Relaxed structures: CoPt2Al

In CoPt2Al at 10 GPa, every Co atom was replaced by Cu or Rh. Each began in the structure of CoPt2Al, and the atoms and the lattice relaxed at 10 GPa within its symmetry.

CuPt2Al (P3m1), at 10 GPa, relaxed in PBEsol (VASP):
{"group": "P3m1", "cell": {"a": 2.732, "c": 8.321}, "sites": [["Al", "1a", 0, 0, 0.7429], ["Cu", "1b", "1/3", "2/3", 0.514], ["Pt", "1b", "1/3", "2/3", 0.9788], ["Pt", "1c", "2/3", "1/3", 0.2643]]}

RhPt2Al (P3m1), at 10 GPa, relaxed in PBEsol (VASP):
{"group": "P3m1", "cell": {"a": 2.746, "c": 8.468}, "sites": [["Al", "1a", 0, 0, 0.745], ["Pt", "1b", "1/3", "2/3", 0.9767], ["Pt", "1c", "2/3", "1/3", 0.2552], ["Rh", "1b", "1/3", "2/3", 0.5231]]}
